YSc2In2N5 (Cmcm)

YSc2In2N5 was derived from YSc2In2N5 (I4mm; itself made from ScN by substitution) by rearranging the Y and In atoms into a pattern of space group Cmcm.

VASP relaxed the cell in r2SCAN, with PBE PAW potentials (N, Sc_sv, Y_sv, In_d), a 520 eV cutoff, Gaussian smearing of 0.02 eV. A copy was also relaxed with PBE (VASP) and the machine-learned potential SevenNet-l3i5.

Computing times, on virtual CPUs of a shared server
Method | k-points | One run
r2SCAN (VASP) | 4×5×4 | not given
r2SCAN (GPAW) | 4×5×4 | 67 min on 8 CPUs
PBE (VASP) | 4×5×4 | not given
r2SCAN+rVV10 (VASP) | 4×5×4 | not given
SevenNet-l3i5 | n/a | 1.9 s on 1 CPU
One run is the wall time to compute the 20-atom cell from scratch, at fixed geometry with those k-points, plus any analysis of its bands, orbitals and charges, which differs between methods.

Orthorhombic, Cmcm (No. 63), with a = 4.667 Å, b = 23.237 Å, c = 4.672 Å
N 4c (0, 0.0544, 3/4), 4c (0, 0.5535, 1/4), 4c (0, 0.1518, 1/4), 4c (0, 0.3482, 1/4), 4c (0, 0.7497, 1/4)
Sc 4c (0, 0.1528, 3/4), 4c (0, 0.6529, 1/4)
Y 4c (0, 0.0515, 1/4)
In 4c (0, 0.4477, 1/4), 4c (0, 0.2496, 1/4)

Y has 6 N at 2.33 to 2.46 Å; Sc has 6 N at 2.25 to 2.34 Å; In has 6 N at 2.27 to 2.46 Å.

At 0 K, SevenNet-l3i5 finds no imaginary vibration in a supercell of 80 atoms. In r2SCAN another ordering, of space group I4/mmm, lies 11 meV/atom lower.

Property | r2SCAN | PBE | SevenNet-l3i5
Band gap (eV) | 1.28 | 0.82 | n/a
Formation energy (eV/atom) | −1.207 | −0.920 | −0.959
Volume per atom (Å³) | 12.67 | 12.87 | 12.86
Bulk modulus (GPa) | n/a | n/a | 165
Harmonic-mean electron mass (m_e) | 0.413 | 0.153 | n/a
Harmonic-mean hole mass (m_e) | 0.58 | n/a | n/a

In r2SCAN the gap is indirect; the valence edge is mainly N p; the conduction edge is mainly Sc d.